Computed properties of LaSc3Co4Ge2Si2 (I4mm)

LaSc3Co4Ge2Si2 was built from La2Co2GeSi (P4mm) by replacing 75% of the La by Sc in an ordered pattern.

We optimised the atoms and lattice with plane-wave r2SCAN in our DFT code, keeping the symmetry. For comparison we relaxed it with PBEsol (our DFT code) and the machine-learned potential MACE-MPA-0.

Computing times, on virtual CPUs of a shared AMD EPYC server
Method | k-points | One run
r2SCAN (our DFT code) | 6×6×6 | 2.2 min on 1 CPU
PBEsol (our DFT code) | 6×6×6 | 69 s on 1 CPU
r2SCAN+rVV10 (our DFT code) | 6×6×6 | 83 s on 1 CPU
MACE-MPA-0 | n/a | under 1 s on 1 CPU
One run is the wall time to compute the 12-atom cell from scratch, at fixed geometry with those k-points, plus any analysis of its bands, orbitals and charges, which differs between methods.

The properties listed below are for a state with no moment on Co. The density of states is a broadened average over interpolated bands, and can be 20% or more from the value at the Fermi level itself.

data_LaSc3Co4Ge2Si2
_symmetry_space_group_name_H-M 'I4mm'
_symmetry_Int_Tables_number 107
_cell_length_a 5.45
_cell_length_b 5.45
_cell_length_c 13.716
_cell_angle_alpha 90
_cell_angle_beta 90
_cell_angle_gamma 90
loop_
_atom_site_label
_atom_site_fract_x
_atom_site_fract_y
_atom_site_fract_z
Si1 0 0 0.4396
Si2 0 0 0.9468
Co1 0.2522 0.2522 0.3504
Ge1 0 0.5 0.2484
Sc1 0 0.5 0.4897
Sc2 0 0 0.2026
La1 0 0 0.6685

At 0 K, PBEsol finds no imaginary vibration at the zone centre. Its r2SCAN energy of mixing from La2Co2GeSi and Sc2Co2GeSi in the P4mm structure is +60 meV/atom.

Property | r2SCAN | PBEsol | MACE-MPA-0
Formation energy (eV/atom) | −0.629 | −0.719 | −0.675
Volume per atom (Å³) | 16.97 | 16.24 | 17.05
Bulk modulus (GPa) | 80 | 91 | 81
Density of states within 0.4 eV of E_F (states/eV per atom) | 0.67 | 0.87 | n/a
Shear modulus (GPa) | 44 | 36 | 44
Debye temperature from elasticity (K) | 356 | 320 | 354

It has no band gap in r2SCAN, and the states at the Fermi level are mainly Co d and Sc d. PBEsol in the program GPAW has no result, as it didn't converge within the allowed steps.